Relaxed structures: Pb3S2Se

In Pb3S2Se, every Pb atom was replaced by Ge or Sn. Each began in the structure of Pb3S2Se, and the atoms and the lattice relaxed within its symmetry.

Pb3S2Se (Cmcm), relaxed in r2SCAN:
{"group": "Cmcm", "cell": {"a": 6.058, "b": 18.089, "c": 6.057}, "sites": [["Pb", "4c", 0, 0.0823, 0.25], ["Pb", "4c", 0, 0.2459, 0.75], ["Pb", "4c", 0, 0.4124, 0.25], ["S", "4c", 0, 0.0829, 0.75], ["S", "4c", 0, 0.2487, 0.25], ["Se", "4c", 0, 0.4163, 0.75]]}

Pb3S2Se (Cmcm), relaxed in PBEsol:
{"group": "Cmcm", "cell": {"a": 5.986, "b": 17.867, "c": 5.986}, "sites": [["Pb", "4c", 0, 0.0823, 0.25], ["Pb", "4c", 0, 0.246, 0.75], ["Pb", "4c", 0, 0.4123, 0.25], ["S", "4c", 0, 0.0828, 0.75], ["S", "4c", 0, 0.2483, 0.25], ["Se", "4c", 0, 0.4166, 0.75]]}

Pb3S2Se (Cmcm), relaxed in r2SCAN+rVV10:
{"group": "Cmcm", "cell": {"a": 6.023, "b": 17.988, "c": 6.022}, "sites": [["Pb", "4c", 0, 0.0823, 0.25], ["Pb", "4c", 0, 0.2459, 0.75], ["Pb", "4c", 0, 0.4125, 0.25], ["S", "4c", 0, 0.0828, 0.75], ["S", "4c", 0, 0.2485, 0.25], ["Se", "4c", 0, 0.4164, 0.75]]}

Ge3S2Se (Cmcm), unstable to distortion according to a learned potential, relaxed in PBEsol:
{"group": "Cmcm", "cell": {"a": 5.425, "b": 16.243, "c": 5.425}, "sites": [["Ge", "4c", 0, 0.0811, 0.75], ["Ge", "4c", 0, 0.2462, 0.25], ["Ge", "4c", 0, 0.4106, 0.75], ["S", "4c", 0, 0.0823, 0.25], ["S", "4c", 0, 0.2493, 0.75], ["Se", "4c", 0, 0.4158, 0.25]]}

Ge3S2Se (Cmcm), unstable to distortion according to a learned potential, relaxed in r2SCAN+rVV10:
{"group": "Cmcm", "cell": {"a": 5.475, "b": 16.637, "c": 5.495}, "sites": [["Ge", "4c", 0, 0.0707, 0.75], ["Ge", "4c", 0, 0.2555, 0.25], ["Ge", "4c", 0, 0.4038, 0.75], ["S", "4c", 0, 0.0761, 0.25], ["S", "4c", 0, 0.2562, 0.75], ["Se", "4c", 0, 0.4116, 0.25]]}

Sn3S2Se (Cmcm), unstable to distortion according to a learned potential, relaxed in r2SCAN (doubtful):
{"group": "Cmcm", "cell": {"a": 5.924, "b": 18.025, "c": 5.905}, "sites": [["S", "4c", 0, 0.0707, 0.75], ["S", "4c", 0, 0.2621, 0.25], ["Se", "4c", 0, 0.405, 0.75], ["Sn", "4c", 0, 0.0754, 0.25], ["Sn", "4c", 0, 0.251, 0.75], ["Sn", "4c", 0, 0.4088, 0.25]]}

Sn3S2Se (Cmcm), unstable to distortion according to a learned potential, relaxed in PBEsol:
{"group": "Cmcm", "cell": {"a": 5.828, "b": 17.359, "c": 5.825}, "sites": [["S", "4c", 0, 0.0825, 0.75], ["S", "4c", 0, 0.2486, 0.25], ["Se", "4c", 0, 0.4164, 0.75], ["Sn", "4c", 0, 0.0825, 0.25], ["Sn", "4c", 0, 0.2457, 0.75], ["Sn", "4c", 0, 0.4122, 0.25]]}

Sn3S2Se (Cmcm), unstable to distortion according to a learned potential, relaxed in r2SCAN+rVV10:
{"group": "Cmcm", "cell": {"a": 5.871, "b": 17.626, "c": 5.865}, "sites": [["S", "4c", 0, 0.0757, 0.75], ["S", "4c", 0, 0.2562, 0.25], ["Se", "4c", 0, 0.4102, 0.75], ["Sn", "4c", 0, 0.0779, 0.25], ["Sn", "4c", 0, 0.2489, 0.75], ["Sn", "4c", 0, 0.4098, 0.25]]}

Sn3S2Se (Cmcm), held on the lattice of Pb3S2Se, relaxed in r2SCAN:
{"group": "Cmcm", "cell": {"a": 6.058, "b": 18.09, "c": 6.057}, "sites": [["S", "4c", 0, 0.0702, 0.75], ["S", "4c", 0, 0.2625, 0.25], ["Se", "4c", 0, 0.4046, 0.75], ["Sn", "4c", 0, 0.0736, 0.25], ["Sn", "4c", 0, 0.253, 0.75], ["Sn", "4c", 0, 0.4068, 0.25]]}

Sn3S2Se (Cmcm), held on the lattice of Pb3S2Se, relaxed in PBEsol:
{"group": "Cmcm", "cell": {"a": 5.986, "b": 17.866, "c": 5.986}, "sites": [["S", "4c", 0, 0.076, 0.75], ["S", "4c", 0, 0.2567, 0.25], ["Se", "4c", 0, 0.4098, 0.75], ["Sn", "4c", 0, 0.0755, 0.25], ["Sn", "4c", 0, 0.2506, 0.75], ["Sn", "4c", 0, 0.4078, 0.25]]}

Sn3S2Se (Cmcm), held on the lattice of Pb3S2Se, relaxed in r2SCAN+rVV10:
{"group": "Cmcm", "cell": {"a": 6.023, "b": 17.987, "c": 6.022}, "sites": [["S", "4c", 0, 0.071, 0.75], ["S", "4c", 0, 0.2616, 0.25], ["Se", "4c", 0, 0.4053, 0.75], ["Sn", "4c", 0, 0.0746, 0.25], ["Sn", "4c", 0, 0.252, 0.75], ["Sn", "4c", 0, 0.4076, 0.25]]}
